Relaxed structures: Ti3Ni4

In Ti3Ni4, one Ti atom in 12 was replaced by Pb or Bi. All runs used one cell of 28 atoms, in which the atoms and the lattice relaxed.

Ti3Ni4 (R-3), relaxed in HSEsol:
{"group": "R-3", "cell": {"a": 11.046, "c": 4.946}, "sites": [["Ni", "3a", 0, 0, 0], ["Ni", "3b", 0, 0, 0.5], ["Ni", "18f", 0.0525, 0.7866, 0.7064], ["Ti", "18f", 0.0421, 0.8229, 0.2177]]}

Pb substituting for Ti in Ti3Ni4 (R-3), 1 in 12, relaxed in r2SCAN (doubtful: the cells may differ in a second way, such as a distortion that only some of them made, so their differences needn't come from the stated change):
28
Lattice="0.1626 -6.282 -3.1492 5.5248 -3.1771 2.9538 -6.1607 -3.3628 3.8332" pbc="T T T"
Ni -0.172 -6.351 -0.347
Ni 1.516 -8.418 0.129
Ni 0.786 -3.814 0.095
Ni 5.151 -9.565 0.152
Ti 2.153 -6.014 0.362
Ni -2.912 -6.808 0.661
Ti -0.913 -8.492 0.807
Ti 1.46 -1.445 0.833
Ti -1.626 -4.678 0.872
Ti 3.096 -9.934 1.233
Ni 3.95 -7.611 1.367
Ti -5.131 -7.794 1.524
Ni -0.708 -2.384 1.562
Ni 2.81 -3.621 1.765
Ni 0.525 -10.155 1.875
Ni -3.034 -9.089 1.884
Ti 4.798 -5.29 1.874
Ni -4.478 -5.483 2.142
Ni -0.707 -6.495 2.163
Pb -3.691 -2.966 2.399
Ti 0.663 -4.522 2.611
Ti -1.942 -11.071 2.721
Ti 1.268 -7.864 2.662
Ni 2.753 -5.862 2.873
Ti -2.815 -6.919 3.255
Ni -0.987 -8.824 3.373
Ni -1.811 -4.576 3.435
Ni -0.705 -6.509 4.634

Pb substituting for Ti in Ti3Ni4 (R-3), 1 in 12, relaxed in PBEsol (doubtful: the cells may differ in a second way, such as a distortion that only some of them made, so their differences needn't come from the stated change):
28
Lattice="0.1615 -6.2574 -3.1328 5.4949 -3.1666 2.9428 -6.1204 -3.3478 3.8098" pbc="T T T"
Ni -0.17 -6.323 -0.351
Ni 5.126 -9.529 0.146
Ni 1.512 -8.384 0.132
Ni 0.794 -3.797 0.104
Ti 2.145 -5.987 0.365
Ni -2.892 -6.783 0.659
Ti -0.904 -8.463 0.799
Ti 1.46 -1.435 0.831
Ti -1.618 -4.654 0.868
Ti 3.079 -9.907 1.23
Ni 3.914 -7.59 1.363
Ti -5.103 -7.765 1.52
Ni -0.699 -2.371 1.551
Ni 2.802 -3.609 1.765
Ni 0.525 -10.117 1.871
Ni -3.011 -9.048 1.875
Ti 4.781 -5.28 1.87
Ni -0.696 -6.47 2.139
Ni -4.442 -5.461 2.126
Pb -3.678 -2.953 2.386
Ti 1.269 -7.828 2.65
Ti 0.657 -4.506 2.601
Ti -1.924 -11.023 2.708
Ni 2.739 -5.839 2.861
Ti -2.794 -6.895 3.24
Ni -0.974 -8.784 3.354
Ni -1.807 -4.561 3.413
Ni -0.699 -6.481 4.602

Pb substituting for Ti in Ti3Ni4 (R-3), 1 in 12, relaxed in HSE06 (doubtful: the cells may differ in a second way, such as a distortion that only some of them made, so their differences needn't come from the stated change):
28
Lattice="0.1653 -6.2796 -3.1483 5.5138 -3.1697 2.9353 -6.1576 -3.3554 3.8256" pbc="T T T"
Ni -0.173 -6.36 -0.338
Ni 5.143 -9.549 0.139
Ni 1.502 -8.42 0.135
Ni 0.791 -3.804 0.086
Ti 2.141 -6.02 0.346
Ni -2.91 -6.805 0.655
Ti -0.906 -8.48 0.813
Ti -1.612 -4.689 0.836
Ti 1.433 -1.453 0.841
Ti 3.096 -9.903 1.226
Ni 3.952 -7.571 1.309
Ti -5.123 -7.765 1.511
Ni -0.722 -2.404 1.57
Ni 2.8 -3.609 1.75
Ni 0.542 -10.139 1.858
Ni -3.048 -9.083 1.87
Ti 4.787 -5.266 1.853
Ni -0.714 -6.486 2.155
Ni -4.469 -5.472 2.16
Pb -3.687 -2.956 2.393
Ti 0.669 -4.511 2.595
Ti -1.936 -11.06 2.664
Ti 1.247 -7.862 2.658
Ni 2.749 -5.859 2.856
Ti -2.809 -6.899 3.248
Ni -1.005 -8.845 3.362
Ni -1.812 -4.543 3.386
Ni -0.71 -6.498 4.622

Bi substituting for Ti in Ti3Ni4 (R-3), 1 in 12, relaxed in r2SCAN (doubtful: the cells may differ in a second way, such as a distortion that only some of them made, so their differences needn't come from the stated change):
28
Lattice="0.1616 -6.2826 -3.159 5.5443 -3.1694 2.9496 -6.1826 -3.3576 3.8317" pbc="T T T"
Ni -0.167 -6.345 -0.354
Ni 5.156 -9.561 0.141
Ni 1.524 -8.418 0.127
Ni 0.8 -3.804 0.093
Ti 2.163 -6.004 0.348
Ni -2.923 -6.791 0.663
Ti -0.908 -8.476 0.807
Ti 1.45 -1.446 0.841
Ti -1.622 -4.684 0.852
Ti 3.106 -9.924 1.224
Ni 3.949 -7.603 1.343
Ti -5.163 -7.788 1.526
Ni -0.709 -2.391 1.565
Ni 2.825 -3.62 1.762
Ni 0.524 -10.149 1.865
Ni -3.05 -9.078 1.87
Ti 4.809 -5.293 1.87
Ni -4.514 -5.487 2.132
Ni -0.698 -6.486 2.161
Bi -3.705 -2.978 2.394
Ti 1.274 -7.869 2.644
Ti 0.668 -4.498 2.588
Ti -1.963 -11.063 2.706
Ni 2.762 -5.858 2.864
Ti -2.818 -6.9 3.248
Ni -1.002 -8.818 3.359
Ni -1.785 -4.547 3.423
Ni -0.714 -6.503 4.636

Bi substituting for Ti in Ti3Ni4 (R-3), 1 in 12, relaxed in PBEsol (doubtful: the cells may differ in a second way, such as a distortion that only some of them made, so their differences needn't come from the stated change):
28
Lattice="0.1597 -6.2552 -3.1396 5.5153 -3.1566 2.9353 -6.1509 -3.346 3.8122" pbc="T T T"
Ni -0.164 -6.314 -0.354
Ni 5.127 -9.522 0.137
Ni 1.516 -8.381 0.128
Ni 0.809 -3.785 0.101
Ti 2.154 -5.973 0.351
Ni -2.912 -6.765 0.665
Ti -0.905 -8.443 0.8
Ti -1.616 -4.659 0.85
Ti 1.452 -1.431 0.836
Ti 3.085 -9.897 1.225
Ni 3.908 -7.582 1.341
Ti -5.143 -7.764 1.526
Ni -0.699 -2.379 1.555
Ni 2.817 -3.607 1.761
Ni 0.516 -10.108 1.862
Ni -3.033 -9.036 1.865
Ti 4.791 -5.283 1.863
Ni -0.695 -6.459 2.143
Ni -4.49 -5.467 2.117
Bi -3.699 -2.968 2.382
Ti 1.269 -7.828 2.631
Ti 0.661 -4.486 2.578
Ti -1.952 -11.015 2.697
Ni 2.749 -5.833 2.851
Ti -2.805 -6.872 3.238
Ni -0.994 -8.776 3.34
Ni -1.78 -4.531 3.403
Ni -0.716 -6.478 4.61

Bi substituting for Ti in Ti3Ni4 (R-3), 1 in 12, relaxed in HSE06 (doubtful: the cells may differ in a second way, such as a distortion that only some of them made, so their differences needn't come from the stated change):
28
Lattice="0.1703 -6.2837 -3.1612 5.5266 -3.1666 2.9289 -6.1686 -3.3451 3.8259" pbc="T T T"
Ni -0.168 -6.354 -0.343
Ni 5.153 -9.553 0.125
Ni 1.514 -8.428 0.126
Ni 0.805 -3.793 0.08
Ti 2.146 -6.017 0.326
Ni -2.905 -6.791 0.654
Ti -0.891 -8.472 0.809
Ti -1.604 -4.697 0.818
Ti 1.421 -1.457 0.848
Ti 3.114 -9.892 1.211
Ni 3.95 -7.56 1.279
Ti -5.139 -7.751 1.513
Ni -0.723 -2.413 1.572
Ni 2.814 -3.611 1.745
Ni 0.546 -10.143 1.841
Ti 4.794 -5.269 1.843
Ni -3.055 -9.076 1.852
Ni -4.479 -5.466 2.147
Ni -0.703 -6.485 2.153
Bi -3.691 -2.96 2.388
Ti 1.262 -7.872 2.63
Ti 0.673 -4.494 2.568
Ti -1.948 -11.055 2.653
Ni 2.757 -5.859 2.849
Ti -2.803 -6.885 3.245
Ni -1.006 -8.841 3.346
Ni -1.797 -4.51 3.378
Ni -0.711 -6.486 4.626

Bi substituting for Ti in Ti3Ni4 (R-3), 1 in 12, relaxed in HSEsol (doubtful: the cells may differ in a second way, such as a distortion that only some of them made, so their differences needn't come from the stated change):
28
Lattice="0.1723 -6.2252 -3.1257 5.4727 -3.142 2.8992 -6.1101 -3.3158 3.7936" pbc="T T T"
Ni -0.16 -6.298 -0.334
Ni 5.106 -9.469 0.128
Ni 1.505 -8.352 0.131
Ni 0.79 -3.76 0.079
Ti 2.123 -5.963 0.326
Ni -2.877 -6.734 0.653
Ti -0.88 -8.399 0.802
Ti -1.59 -4.653 0.813
Ti 1.408 -1.441 0.839
Ti 3.086 -9.804 1.207
Ni 3.923 -7.498 1.278
Ti -5.086 -7.688 1.502
Ni -0.718 -2.388 1.557
Ni 2.784 -3.581 1.729
Ni 0.545 -10.052 1.833
Ni -3.019 -8.996 1.837
Ti 4.754 -5.222 1.821
Ni -0.701 -6.428 2.137
Ni -4.429 -5.418 2.131
Bi -3.656 -2.934 2.365
Ti 0.665 -4.46 2.55
Ti -1.929 -10.957 2.637
Ti 1.247 -7.793 2.615
Ni 2.737 -5.803 2.824
Ti -2.779 -6.829 3.219
Ni -0.998 -8.762 3.318
Ni -1.788 -4.48 3.347
Ni -0.699 -6.425 4.586
